Relaxed structures: Sr2SiO4

Films of Sr2SiO4 with (010) faces were cut to different thicknesses. Each has the bulk's composition, and bare surfaces. Indices refer to the conventional cell of the ordered crystal (Fddd). The in-plane lattice was held at the bulk's, and all atoms relaxed.

The (010) surface of Sr2SiO4 (Fddd), 5.1 Å film, relaxed in HSE06:
14
Lattice="7.2184 0.0044 0 -2.8447 5.7382 0 0 0 17.5685" pbc="T T F"
O 0.325 1.366 6.683
O 4.049 4.377 6.683
Sr 2.187 2.871 7.025
Si 0 0 7.504
Sr -1.422 2.869 7.941
O 5.952 0.437 8.529
O -1.578 5.306 8.529
O 3.453 2.439 9.039
O 0.92 3.304 9.039
Sr 3.609 0.002 9.627
Si 2.187 2.871 10.065
Sr 0 0 10.543
O 1.862 1.505 10.886
O 2.512 4.237 10.886

The (010) surface of Sr2SiO4 (Fddd), 5.1 Å film, relaxed in PBEsol:
14
Lattice="7.1872 0 0 -2.8359 5.7203 0 0 0 17.5685" pbc="T T F"
O 0.312 1.379 6.68
O 4.039 4.342 6.68
Sr 2.176 2.86 7.041
Si 0 0 7.502
Sr -1.418 2.86 7.943
O 5.909 0.426 8.536
O -1.558 5.295 8.536
O 3.454 2.435 9.033
O 0.897 3.286 9.033
Sr 3.594 0 9.626
Si 2.176 2.86 10.066
Sr 0 0 10.527
O 1.864 1.481 10.888
O 2.488 4.239 10.888

The (010) surface of Sr2SiO4 (Fddd), 5.1 Å film, relaxed in r2SCAN:
14
Lattice="7.2271 0.0084 0 -2.845 5.7387 0 0 0 17.5685" pbc="T T F"
O 0.316 1.369 6.678
O 4.066 4.378 6.678
Sr 2.191 2.874 7.02
Si 0 0 7.499
Sr -1.422 2.869 7.941
O 5.952 0.427 8.525
O -1.57 5.32 8.525
O 3.466 2.455 9.044
O 0.916 3.292 9.044
Sr 3.614 0.004 9.628
Si 2.191 2.874 10.069
Sr 0 0 10.548
O 1.875 1.504 10.89
O 2.507 4.243 10.89

The (010) surface of Sr2SiO4 (Fddd), 5.1 Å film, relaxed in r2SCAN+D3(BJ)-ATM:
14
Lattice="7.214 0.013 0 -2.8361 5.7208 0 0 0 17.5685" pbc="T T F"
O 0.313 1.369 6.676
O 4.065 4.364 6.676
Sr 2.189 2.867 7.023
Si 0 0 7.497
Sr -1.418 2.86 7.941
O 5.938 0.425 8.522
O -1.56 5.309 8.522
O 3.465 2.455 9.047
O 0.913 3.279 9.047
Sr 3.607 0.006 9.628
Si 2.189 2.867 10.071
Sr 0 0 10.546
O 1.876 1.497 10.893
O 2.502 4.236 10.893

The (010) surface of Sr2SiO4 (Fddd), 7.6 Å film, relaxed in HSE06:
21
Lattice="7.2184 0.0044 0 -2.8447 5.7382 0 0 0 20.1064" pbc="T T F"
O 0.976 0.972 6.592
O 3.397 4.771 6.592
Sr 2.187 2.871 6.85
Si 0 0 7.45
Sr 3.609 0.002 8.189
O 6.116 0.734 8.477
O -1.742 5.008 8.477
O 3.358 2.316 9.033
O 1.015 3.427 9.033
Sr -1.422 2.869 9.445
Si 2.187 2.871 10.053
Sr 0 0 10.661
O 1.92 1.603 11.074
O 2.454 4.14 11.074
O 5.709 1.554 11.629
O -1.336 4.189 11.629
Sr 3.609 0.002 11.918
Si -1.422 2.869 12.657
Sr 2.187 2.871 13.256
O 4.431 2.685 13.514
O -0.058 3.058 13.514

The (010) surface of Sr2SiO4 (Fddd), 7.6 Å film, relaxed in PBEsol:
21
Lattice="7.1872 0 0 -2.8359 5.7203 0 0 0 20.1064" pbc="T T F"
O 1.015 0.944 6.588
O 3.336 4.777 6.588
Sr 2.176 2.86 6.875
Si 0 0 7.451
Sr 3.594 0 8.174
O 6.09 0.746 8.487
O -1.739 4.975 8.487
O 3.352 2.3 9.024
O 1 3.421 9.024
Sr -1.418 2.86 9.465
Si 2.176 2.86 10.053
Sr 0 0 10.642
O 1.91 1.585 11.082
O 2.442 4.135 11.082
O 5.699 1.536 11.619
O -1.347 4.185 11.619
Sr 3.594 0 11.933
Si -1.418 2.86 12.656
Sr 2.176 2.86 13.232
O 4.404 2.624 13.519
O -0.052 3.097 13.519

The (010) surface of Sr2SiO4 (Fddd), 7.6 Å film, relaxed in r2SCAN:
21
Lattice="7.2271 0.0084 0 -2.845 5.7387 0 0 0 20.1064" pbc="T T F"
O 0.973 0.973 6.59
O 3.409 4.774 6.59
Sr 2.191 2.874 6.845
Si 0 0 7.451
Sr 3.614 0.004 8.187
O 6.121 0.735 8.479
O -1.739 5.012 8.479
O 3.367 2.321 9.033
O 1.015 3.426 9.033
Sr -1.422 2.869 9.447
Si 2.191 2.874 10.053
Sr 0 0 10.659
O 1.918 1.603 11.073
O 2.464 4.144 11.073
O 5.713 1.557 11.628
O -1.331 4.19 11.628
Sr 3.614 0.004 11.919
Si -1.422 2.869 12.656
Sr 2.191 2.874 13.261
O 4.441 2.692 13.517
O -0.059 3.055 13.517

The (010) surface of Sr2SiO4 (Fddd), 7.6 Å film, relaxed in r2SCAN+D3(BJ)-ATM:
21
Lattice="7.214 0.013 0 -2.8361 5.7208 0 0 0 20.1064" pbc="T T F"
O 0.972 0.971 6.589
O 3.406 4.763 6.589
Sr 2.189 2.867 6.848
Si 0 0 7.452
Sr 3.607 0.006 8.188
O 6.107 0.736 8.48
O -1.729 4.998 8.48
O 3.365 2.317 9.034
O 1.013 3.417 9.034
Sr -1.418 2.86 9.449
Si 2.189 2.867 10.053
Sr 0 0 10.657
O 1.914 1.598 11.072
O 2.463 4.136 11.072
O 5.701 1.555 11.627
O -1.323 4.179 11.627
Sr 3.607 0.006 11.918
Si -1.418 2.86 12.655
Sr 2.189 2.867 13.258
O 4.435 2.688 13.518
O -0.057 3.046 13.518

The (010) surface of Sr2SiO4 (Fddd), 10.2 Å film, relaxed in HSE06:
28
Lattice="7.2184 0.0044 0 -2.8447 5.7382 0 0 0 22.6443" pbc="T T F"
O 1.037 0.908 6.614
O 3.337 4.834 6.614
Sr 2.187 2.871 6.783
Si 0 0 7.471
Sr 3.609 0.002 8.18
O 6.169 0.777 8.519
O -1.795 4.966 8.519
O 3.358 2.295 8.925
O 1.016 3.448 8.925
Sr -1.422 2.869 9.466
Si 2.187 2.871 9.939
Sr 0 0 10.633
O 1.783 1.633 10.931
O 2.591 4.11 10.931
O 5.392 1.635 11.714
O -1.018 4.108 11.714
Sr 3.609 0.002 12.011
Si -1.422 2.869 12.705
Sr 2.187 2.871 13.178
O -0.252 2.293 13.719
O 4.625 3.45 13.719
O 2.56 0.774 14.125
O 1.814 4.968 14.125
Sr 0 0 14.465
Si 3.609 0.002 15.173
Sr -1.422 2.869 15.861
O 4.646 0.91 16.031
O -0.273 4.832 16.031

The (010) surface of Sr2SiO4 (Fddd), 10.2 Å film, relaxed in PBEsol:
28
Lattice="7.1872 0 0 -2.8359 5.7203 0 0 0 22.6443" pbc="T T F"
O 1.07 0.881 6.629
O 3.281 4.839 6.629
Sr 2.176 2.86 6.803
Si 0 0 7.495
Sr 3.594 0 8.17
O 6.14 0.78 8.552
O -1.789 4.94 8.552
O 3.356 2.287 8.914
O 0.995 3.433 8.914
Sr -1.418 2.86 9.495
Si 2.176 2.86 9.935
Sr 0 0 10.65
O 1.783 1.612 10.935
O 2.569 4.108 10.935
O 5.376 1.612 11.709
O -1.025 4.108 11.709
Sr 3.594 0 11.994
Si -1.418 2.86 12.709
Sr 2.176 2.86 13.15
O -0.238 2.287 13.731
O 4.589 3.433 13.731
O 2.546 0.78 14.092
O 1.805 4.94 14.092
Sr 0 0 14.474
Si 3.594 0 15.149
Sr -1.418 2.86 15.841
O 4.664 0.881 16.015
O -0.313 4.839 16.015

The (010) surface of Sr2SiO4 (Fddd), 10.2 Å film, relaxed in r2SCAN:
28
Lattice="7.2271 0.0084 0 -2.845 5.7387 0 0 0 22.6443" pbc="T T F"
O 1.039 0.904 6.624
O 3.343 4.843 6.624
Sr 2.191 2.874 6.772
Si 0 0 7.487
Sr 3.614 0.004 8.176
O 6.174 0.778 8.534
O -1.792 4.969 8.534
O 3.369 2.305 8.92
O 1.013 3.442 8.92
Sr -1.422 2.869 9.479
Si 2.191 2.874 9.931
Sr 0 0 10.657
O 1.792 1.631 10.924
O 2.59 4.116 10.924
O 5.406 1.635 11.72
O -1.024 4.112 11.72
Sr 3.614 0.004 11.988
Si -1.422 2.869 12.713
Sr 2.191 2.874 13.165
O -0.244 2.301 13.724
O 4.626 3.446 13.724
O 2.561 0.773 14.11
O 1.821 4.974 14.11
Sr 0 0 14.469
Si 3.614 0.004 15.157
Sr -1.422 2.869 15.872
O 4.652 0.909 16.021
O -0.27 4.838 16.021

The (010) surface of Sr2SiO4 (Fddd), 10.2 Å film, relaxed in r2SCAN+D3(BJ)-ATM:
28
Lattice="7.214 0.013 0 -2.8361 5.7208 0 0 0 22.6443" pbc="T T F"
O 1.037 0.902 6.629
O 3.341 4.832 6.629
Sr 2.189 2.867 6.776
Si 0 0 7.494
Sr 3.607 0.006 8.182
O 6.159 0.777 8.541
O -1.781 4.957 8.541
O 3.369 2.303 8.924
O 1.009 3.43 8.924
Sr -1.418 2.86 9.484
Si 2.189 2.867 9.934
Sr 0 0 10.664
O 1.794 1.624 10.926
O 2.584 4.11 10.926
O 5.4 1.63 11.719
O -1.023 4.103 11.719
Sr 3.607 0.006 11.98
Si -1.418 2.86 12.711
Sr 2.189 2.867 13.16
O -0.238 2.297 13.721
O 4.616 3.437 13.721
O 2.552 0.77 14.103
O 1.826 4.964 14.103
Sr 0 0 14.462
Si 3.607 0.006 15.15
Sr -1.418 2.86 15.868
O 4.644 0.909 16.016
O -0.266 4.825 16.016

The (010) surface of Sr2SiO4 (Fddd), 12.7 Å film, relaxed in HSE06:
35
Lattice="7.2184 0.0044 0 -2.8447 5.7382 0 0 0 25.1822" pbc="T T F"
O 0.984 0.955 6.591
O 3.39 4.787 6.591
Sr 2.187 2.871 6.781
Si 0 0 7.452
Sr 3.609 0.002 8.229
O 6.136 0.734 8.501
O -1.762 5.009 8.501
O 3.36 2.317 8.943
O 1.014 3.426 8.943
Sr -1.422 2.869 9.388
Si 2.187 2.871 9.961
Sr 0 0 10.642
O 1.838 1.623 10.972
O 2.535 4.119 10.972
O 5.422 1.614 11.605
O -1.048 4.129 11.605
Sr 3.609 0.002 12.009
Si -1.422 2.869 12.591
Sr 2.187 2.871 13.173
O -0.193 2.405 13.577
O 4.567 3.338 13.577
O 2.405 0.48 14.21
O 1.969 5.262 14.21
Sr 0 0 14.54
Si 3.609 0.002 15.221
Sr -1.422 2.869 15.794
O 3.878 1.271 16.239
O 0.496 4.471 16.239
O 0.075 1.303 16.682
O 4.299 4.439 16.682
Sr 2.187 2.871 16.953
Si 0 0 17.73
Sr 3.609 0.002 18.402
O 1.356 0.205 18.591
O 3.018 5.538 18.591

The (010) surface of Sr2SiO4 (Fddd), 12.7 Å film, relaxed in PBEsol:
35
Lattice="7.1872 0 0 -2.8359 5.7203 0 0 0 25.1822" pbc="T T F"
O 1.023 0.925 6.608
O 3.328 4.796 6.608
Sr 2.176 2.86 6.819
Si 0 0 7.478
Sr 3.594 0 8.22
O 6.109 0.74 8.535
O -1.758 4.981 8.535
O 3.354 2.303 8.948
O 0.998 3.418 8.948
Sr -1.418 2.86 9.42
Si 2.176 2.86 9.976
Sr 0 0 10.657
O 1.831 1.606 10.995
O 2.52 4.115 10.995
O 5.396 1.594 11.599
O -1.045 4.127 11.599
Sr 3.594 0 12.003
Si -1.418 2.86 12.591
Sr 2.176 2.86 13.179
O -0.184 2.39 13.583
O 4.535 3.33 13.583
O 2.387 0.485 14.187
O 1.965 5.235 14.187
Sr 0 0 14.525
Si 3.594 0 15.206
Sr -1.418 2.86 15.762
O 3.863 1.275 16.235
O 0.488 4.445 16.235
O 0.064 1.306 16.647
O 4.287 4.415 16.647
Sr 2.176 2.86 16.962
Si 0 0 17.705
Sr 3.594 0 18.363
O 1.355 0.254 18.574
O 2.996 5.466 18.574

The (010) surface of Sr2SiO4 (Fddd), 12.7 Å film, relaxed in r2SCAN:
35
Lattice="7.2271 0.0084 0 -2.845 5.7387 0 0 0 25.1822" pbc="T T F"
O 0.981 0.955 6.6
O 3.401 4.792 6.6
Sr 2.191 2.874 6.78
Si 0 0 7.466
Sr 3.614 0.004 8.233
O 6.14 0.732 8.514
O -1.757 5.015 8.514
O 3.37 2.326 8.948
O 1.012 3.421 8.948
Sr -1.422 2.869 9.396
Si 2.191 2.874 9.966
Sr 0 0 10.66
O 1.845 1.622 10.976
O 2.538 4.125 10.976
O 5.43 1.616 11.606
O -1.048 4.131 11.606
Sr 3.614 0.004 11.999
Si -1.422 2.869 12.591
Sr 2.191 2.874 13.183
O -0.191 2.404 13.576
O 4.573 3.343 13.576
O 2.408 0.486 14.206
O 1.974 5.261 14.206
Sr 0 0 14.523
Si 3.614 0.004 15.217
Sr -1.422 2.869 15.787
O 3.891 1.274 16.234
O 0.491 4.473 16.234
O 0.083 1.304 16.668
O 4.299 4.443 16.668
Sr 2.191 2.874 16.949
Si 0 0 17.716
Sr 3.614 0.004 18.402
O 1.354 0.203 18.582
O 3.028 5.544 18.582

The (010) surface of Sr2SiO4 (Fddd), 12.7 Å film, relaxed in r2SCAN+D3(BJ)-ATM:
35
Lattice="7.214 0.013 0 -2.8361 5.7208 0 0 0 25.1822" pbc="T T F"
O 0.976 0.956 6.609
O 3.402 4.777 6.609
Sr 2.189 2.867 6.791
Si 0 0 7.478
Sr 3.607 0.006 8.247
O 6.123 0.729 8.526
O -1.746 5.005 8.526
O 3.368 2.323 8.958
O 1.01 3.411 8.958
Sr -1.418 2.86 9.403
Si 2.189 2.867 9.974
Sr 0 0 10.671
O 1.843 1.616 10.984
O 2.535 4.117 10.984
O 5.421 1.613 11.607
O -1.043 4.121 11.607
Sr 3.607 0.006 11.996
Si -1.418 2.86 12.591
Sr 2.189 2.867 13.186
O -0.187 2.396 13.575
O 4.565 3.338 13.575
O 2.402 0.488 14.198
O 1.976 5.246 14.198
Sr 0 0 14.512
Si 3.607 0.006 15.208
Sr -1.418 2.86 15.779
O 3.888 1.274 16.224
O 0.49 4.459 16.224
O 0.09 1.301 16.656
O 4.287 4.432 16.656
Sr 2.189 2.867 16.936
Si 0 0 17.704
Sr 3.607 0.006 18.392
O 1.352 0.198 18.573
O 3.026 5.536 18.573
